Relaxed structures: RhCo2Ni3Al6

In RhCo2Ni3Al6, one Co atom in 4 (site 2 of 2) was replaced by Fe, Ga or Pd. All runs used one cell of 24 atoms, in which the atoms and the lattice relaxed.

RhCo2Ni3Al6 (Amm2), relaxed in HSE06:
{"group": "Amm2", "cell": {"a": 2.829, "b": 5.603, "c": 17.875}, "sites": [["Al", "4e", 0.5, 0.2424, 0.5807], ["Al", "4e", 0.5, 0.2459, 0.7547], ["Al", "4e", 0.5, 0.2495, 0.9147], ["Co", "2a", 0, 0, 0.3336], ["Co", "2a", 0, 0, 0.8346], ["Ni", "2a", 0, 0, 0.4947], ["Ni", "2a", 0, 0, 0.6697], ["Ni", "2a", 0, 0, 0.9995], ["Rh", "2a", 0, 0, 0.1679]]}

Fe substituting for Co (site 2 of 2) in RhCo2Ni3Al6 (Amm2), 1 in 4, relaxed in r2SCAN:
24
Lattice="0 5.7198 0 5.7397 0 0 2.8698 -2.8599 -8.6704" pbc="T T T"
Al 4.306 -1.38 -7.276
Al 7.173 -1.38 -7.276
Al 4.306 1.38 -7.276
Al 7.173 1.38 -7.276
Ni 2.87 0 -5.755
Rh 2.87 2.86 -5.792
Rh 5.74 2.86 -5.799
Ni 5.74 0 -5.745
Al 1.429 -1.395 -4.257
Al 4.311 -1.395 -4.257
Al 1.429 1.395 -4.257
Al 4.311 1.395 -4.257
Co 2.87 2.86 -2.888
Co 5.74 2.86 -2.884
Co 2.87 0 -2.842
Fe 5.74 0 -2.843
Al 1.43 1.43 -1.472
Al 4.31 1.43 -1.472
Al 1.43 4.29 -1.472
Al 4.31 4.29 -1.472
Ni 2.87 2.86 -0.068
Ni 5.74 2.86 -0.06
Ni 2.87 0 -0.005
Ni 5.74 0 -0.003

Fe substituting for Co (site 2 of 2) in RhCo2Ni3Al6 (Amm2), 1 in 4, relaxed in PBEsol:
24
Lattice="0 5.7066 0 5.7307 0 0 2.8653 -2.8533 -8.6877" pbc="T T T"
Al 4.3 -1.378 -7.29
Al 7.161 -1.378 -7.29
Al 4.3 1.378 -7.29
Al 7.161 1.378 -7.29
Ni 2.865 0 -5.768
Ni 5.731 0 -5.757
Rh 2.865 2.853 -5.802
Rh 5.731 2.853 -5.807
Al 1.427 -1.393 -4.264
Al 4.303 -1.393 -4.264
Al 1.427 1.393 -4.264
Al 4.303 1.393 -4.264
Co 2.865 2.853 -2.895
Co 5.731 2.853 -2.888
Co 2.865 0 -2.85
Fe 5.731 0 -2.849
Al 1.429 1.427 -1.477
Al 4.301 1.427 -1.477
Al 1.429 4.28 -1.477
Al 4.301 4.28 -1.477
Ni 2.865 2.853 -0.071
Ni 5.731 2.853 -0.059
Ni 2.865 0 -0.005
Ni 5.731 0 -0.003

Fe substituting for Co (site 2 of 2) in RhCo2Ni3Al6 (Amm2), 1 in 4, relaxed in r2SCAN+rVV10:
24
Lattice="0 5.7096 0 5.7284 0 0 2.8642 -2.8548 -8.6481" pbc="T T T"
Al 4.297 -1.378 -7.258
Al 7.159 -1.378 -7.258
Al 4.297 1.378 -7.258
Al 7.159 1.378 -7.258
Rh 2.864 2.855 -5.777
Rh 5.728 2.855 -5.784
Ni 2.864 0 -5.741
Ni 5.728 0 -5.732
Al 1.427 -1.392 -4.247
Al 4.302 -1.392 -4.247
Al 1.427 1.392 -4.247
Al 4.302 1.392 -4.247
Co 2.864 2.855 -2.88
Co 5.728 2.855 -2.876
Co 2.864 0 -2.835
Fe 5.728 0 -2.836
Al 1.427 1.427 -1.467
Al 4.301 1.427 -1.467
Al 1.427 4.283 -1.467
Al 4.301 4.283 -1.467
Ni 2.864 2.855 -0.067
Ni 5.728 2.855 -0.059
Ni 2.864 0 -0.005
Ni 5.728 0 -0.003

Fe substituting for Co (site 2 of 2) in RhCo2Ni3Al6 (Amm2), 1 in 4, relaxed in HSE06:
24
Lattice="0 5.6798 0 5.7157 0 0 2.8579 -2.8399 -8.7132" pbc="T T T"
Ni 2.858 2.84 -8.71
Ni 5.716 2.84 -8.709
Al 4.291 -1.36 -7.31
Al 7.141 -1.36 -7.31
Al 4.291 1.36 -7.31
Al 7.141 1.36 -7.31
Ni 2.858 0 -5.755
Rh 2.858 2.84 -5.831
Rh 5.716 2.84 -5.832
Ni 5.716 0 -5.728
Al 1.42 -1.384 -4.27
Al 4.296 -1.384 -4.27
Al 1.42 1.384 -4.27
Al 4.296 1.384 -4.27
Co 2.858 2.84 -2.924
Co 5.716 2.84 -2.913
Co 2.858 0 -2.845
Fe 5.716 0 -2.841
Al 1.423 1.421 -1.49
Al 4.293 1.421 -1.49
Al 1.423 4.259 -1.49
Al 4.293 4.259 -1.49
Ni 2.858 2.84 -0.102
Ni 5.716 2.84 -0.092

Ga substituting for Co (site 2 of 2) in RhCo2Ni3Al6 (Amm2), 1 in 4, spin-polarized, relaxed in r2SCAN:
24
Lattice="0 5.8154 0 5.8547 0 0 2.9273 -2.9077 -8.6433" pbc="T T T"
Ni 5.855 0 -8.595
Al 4.391 -1.419 -7.25
Al 7.318 -1.419 -7.25
Al 4.391 1.419 -7.25
Al 7.318 1.419 -7.25
Ni 2.927 0 -5.768
Ni 5.855 0 -5.757
Rh 2.927 2.908 -5.841
Rh 5.855 2.908 -5.776
Al 1.518 1.47 -4.312
Al 4.337 1.47 -4.312
Al 1.518 4.345 -4.312
Al 4.337 4.345 -4.312
Co 2.927 2.908 -2.877
Co 5.855 2.908 -2.861
Co 2.927 0 -2.849
Ga 5.855 0 -2.809
Al 1.533 1.52 -1.401
Al 4.322 1.52 -1.401
Al 1.533 4.296 -1.401
Al 4.322 4.296 -1.401
Ni 5.855 0 -0.058
Ni 2.927 0 -0.009
Ni 5.855 2.908 -0.021

Ga substituting for Co (site 2 of 2) in RhCo2Ni3Al6 (Amm2), 1 in 4, spin-polarized, relaxed in PBEsol:
24
Lattice="0 5.759 0 5.8159 0 0 2.9079 -2.8795 -8.7163" pbc="T T T"
Ni 5.816 0 -8.674
Al 4.356 -1.402 -7.314
Al 7.276 -1.402 -7.314
Al 4.356 1.402 -7.314
Al 7.276 1.402 -7.314
Rh 2.908 2.88 -5.874
Ni 2.908 0 -5.798
Ni 5.816 0 -5.804
Rh 5.816 2.88 -5.822
Al 1.504 1.45 -4.34
Al 4.312 1.45 -4.34
Al 1.504 4.309 -4.34
Al 4.312 4.309 -4.34
Co 2.908 0 -2.859
Co 2.908 2.88 -2.902
Co 5.816 2.88 -2.902
Ga 5.816 0 -2.835
Al 1.518 1.5 -1.419
Al 4.298 1.5 -1.419
Al 1.518 4.259 -1.419
Al 4.298 4.259 -1.419
Ni 5.816 0 -0.053
Ni 5.816 2.88 -0.057
Ni 2.908 0 -0.006

Ga substituting for Co (site 2 of 2) in RhCo2Ni3Al6 (Amm2), 1 in 4, spin-polarized, relaxed in r2SCAN+rVV10:
24
Lattice="0 5.8004 0 5.8413 0 0 2.9207 -2.9002 -8.6279" pbc="T T T"
Ni 5.841 0 -8.581
Al 4.381 -1.415 -7.238
Al 7.302 -1.415 -7.238
Al 4.381 1.415 -7.238
Al 7.302 1.415 -7.238
Ni 2.921 0 -5.756
Rh 2.921 2.9 -5.83
Rh 5.841 2.9 -5.766
Ni 5.841 0 -5.748
Al 1.513 1.466 -4.304
Al 4.328 1.466 -4.304
Al 1.513 4.335 -4.304
Al 4.328 4.335 -4.304
Co 2.921 2.9 -2.872
Co 5.841 2.9 -2.857
Co 2.921 0 -2.844
Ga 5.841 0 -2.803
Al 1.529 1.515 -1.4
Al 4.313 1.515 -1.4
Al 1.529 4.286 -1.4
Al 4.313 4.286 -1.4
Ni 5.841 0 -0.057
Ni 2.921 0 -0.008
Ni 5.841 2.9 -0.023

Ga substituting for Co (site 2 of 2) in RhCo2Ni3Al6 (Amm2), 1 in 4, spin-polarized, relaxed in HSE06 (doubtful):
24
Lattice="0 5.8681 0 5.8493 0 0 2.9246 -2.9341 -8.673" pbc="T T T"
Ni 2.925 0 -8.665
Ni 5.849 0 -8.606
Al 4.387 -1.438 -7.272
Al 7.311 -1.438 -7.272
Al 4.387 1.438 -7.272
Al 7.311 1.438 -7.272
Rh 2.925 2.934 -5.872
Ni 2.925 0 -5.795
Ni 5.849 0 -5.784
Rh 5.849 2.934 -5.803
Al 1.519 1.494 -4.359
Al 4.33 1.494 -4.359
Al 1.519 4.374 -4.359
Al 4.33 4.374 -4.359
Co 2.925 0 -2.869
Co 2.925 2.934 -2.887
Co 5.849 2.934 -2.867
Ga 5.849 0 -2.82
Al 1.535 1.545 -1.378
Al 4.315 1.545 -1.378
Al 1.535 4.323 -1.378
Al 4.315 4.323 -1.378
Ni 5.849 0 -0.066
Ni 2.925 0 -0.005

Pd substituting for Co (site 2 of 2) in RhCo2Ni3Al6 (Amm2), 1 in 4, spin-polarized, relaxed in r2SCAN:
24
Lattice="0 5.8229 0 5.836 0 0 2.918 -2.9115 -8.6306" pbc="T T T"
Ni 5.836 0 -8.604
Al 4.379 -1.421 -7.239
Al 7.292 -1.421 -7.239
Al 4.379 1.421 -7.239
Al 7.292 1.421 -7.239
Ni 2.918 0 -5.77
Ni 5.836 0 -5.762
Rh 2.918 2.911 -5.811
Rh 5.836 2.911 -5.772
Al 1.5 1.467 -4.285
Al 4.336 1.467 -4.285
Al 1.5 4.356 -4.285
Al 4.336 4.356 -4.285
Co 2.918 0 -2.85
Co 2.918 2.911 -2.862
Pd 5.836 0 -2.844
Co 5.836 2.911 -2.848
Al 1.504 1.5 -1.422
Al 4.332 1.5 -1.422
Al 1.504 4.323 -1.422
Al 4.332 4.323 -1.422
Ni 2.918 0 -0.008
Ni 5.836 0 -0.014
Ni 5.836 2.911 -0.01

Pd substituting for Co (site 2 of 2) in RhCo2Ni3Al6 (Amm2), 1 in 4, spin-polarized, relaxed in PBEsol:
24
Lattice="0 5.7506 0 5.7745 0 0 2.8873 -2.8753 -8.7432" pbc="T T T"
Al 4.329 -1.395 -7.338
Al 7.22 -1.395 -7.338
Al 4.329 1.395 -7.338
Al 7.22 1.395 -7.338
Rh 2.887 2.875 -5.875
Ni 2.887 0 -5.814
Ni 5.775 0 -5.821
Rh 5.775 2.875 -5.84
Al 1.483 1.44 -4.336
Al 4.292 1.44 -4.336
Al 1.483 4.311 -4.336
Al 4.292 4.311 -4.336
Co 2.887 0 -2.869
Pd 5.775 0 -2.868
Co 2.887 2.875 -2.906
Co 5.775 2.875 -2.91
Al 1.484 1.476 -1.44
Al 4.291 1.476 -1.44
Al 1.484 4.274 -1.44
Al 4.291 4.274 -1.44
Ni 5.775 2.875 -0.063
Ni 2.887 0 -0.002
Ni 5.775 0 -0.004
Ni 2.887 2.875 -0.002

Pd substituting for Co (site 2 of 2) in RhCo2Ni3Al6 (Amm2), 1 in 4, spin-polarized, relaxed in r2SCAN+rVV10:
24
Lattice="0 5.8082 0 5.8225 0 0 2.9113 -2.9041 -8.6134" pbc="T T T"
Ni 5.823 0 -8.589
Al 4.369 -1.417 -7.225
Al 7.276 -1.417 -7.225
Al 4.369 1.417 -7.225
Al 7.276 1.417 -7.225
Ni 2.911 0 -5.757
Rh 2.911 2.904 -5.799
Rh 5.823 2.904 -5.761
Ni 5.823 0 -5.75
Al 1.497 1.462 -4.276
Al 4.326 1.462 -4.276
Al 1.497 4.346 -4.276
Al 4.326 4.346 -4.276
Co 2.911 2.904 -2.857
Co 2.911 0 -2.844
Pd 5.823 0 -2.838
Co 5.823 2.904 -2.843
Al 1.5 1.496 -1.419
Al 4.322 1.496 -1.419
Al 1.5 4.312 -1.419
Al 4.322 4.312 -1.419
Ni 2.911 0 -0.007
Ni 5.823 0 -0.013
Ni 5.823 2.904 -0.013

Pd substituting for Co (site 2 of 2) in RhCo2Ni3Al6 (Amm2), 1 in 4, spin-polarized, relaxed in HSE06 (doubtful):
24
Lattice="0 5.8321 0 5.8676 0 0 2.9338 -2.916 -8.6526" pbc="T T T"
Ni 2.934 0 -8.639
Ni 5.868 0 -8.607
Al 4.4 -1.433 -7.258
Al 7.335 -1.433 -7.258
Al 4.4 1.433 -7.258
Al 7.335 1.433 -7.258
Ni 2.934 0 -5.801
Ni 5.868 0 -5.789
Rh 2.934 2.916 -5.826
Rh 5.868 2.916 -5.8
Al 1.504 1.473 -4.306
Al 4.363 1.473 -4.306
Al 1.504 4.36 -4.306
Al 4.363 4.36 -4.306
Co 2.934 0 -2.862
Pd 5.868 0 -2.861
Co 2.934 2.916 -2.864
Co 5.868 2.916 -2.851
Al 1.506 1.496 -1.415
Al 4.362 1.496 -1.415
Al 1.506 4.336 -1.415
Al 4.362 4.336 -1.415
Ni 2.934 0 -0.002
Ni 5.868 0 -0.014
